Relaxed structures: Sr2TiRuO6

In Sr2TiRuO6, one Sr atom in 8 was replaced by Sc or Ba. All runs used one cell of 40 atoms, in which the atoms and the lattice relaxed.

Sc substituting for Sr in Sr2TiRuO6 (P4/mmm), 1 in 8, relaxed in PBE (VASP):
{"group": "Fmmm", "cell": {"a": 11.089, "b": 11.157, "c": 15.697}, "sites": [["O", "8c", 0, 0.25, 0.25], ["O", "8d", 0.25, 0, 0.25], ["O", "8g", 0.2027, 0, 0.5], ["O", "8h", 0, 0.2101, 0.5], ["O", "32p", 0.1239, 0.123, 0.3669], ["O", "32p", 0.1287, 0.123, 0.1142], ["Ru", "16m", 0, 0.2473, 0.3753], ["Sc", "4b", 0, 0, 0.5], ["Sr", "4a", 0, 0, 0], ["Sr", "8e", 0.25, 0.25, 0], ["Sr", "8f", 0.25, 0.25, 0.25], ["Sr", "8i", 0, 0, 0.2469], ["Ti", "16n", 0.2449, 0, 0.3751]]}

Ba substituting for Sr in Sr2TiRuO6 (P4/mmm), 1 in 8, relaxed in PBE (VASP):
{"group": "Fmmm", "cell": {"a": 11.235, "b": 11.26, "c": 15.632}, "sites": [["Ba", "4b", 0, 0, 0.5], ["O", "8c", 0, 0.25, 0.25], ["O", "8d", 0.25, 0, 0.25], ["O", "8g", 0.2462, 0, 0], ["O", "8h", 0, 0.2468, 0], ["O", "32p", 0.1232, 0.1254, 0.1258], ["O", "32p", 0.1258, 0.1282, 0.3735], ["Ru", "16n", 0.2491, 0, 0.1255], ["Sr", "4a", 0, 0, 0], ["Sr", "8e", 0.25, 0.25, 0], ["Sr", "8f", 0.25, 0.25, 0.25], ["Sr", "8i", 0, 0, 0.2503], ["Ti", "16m", 0, 0.2483, 0.1256]]}
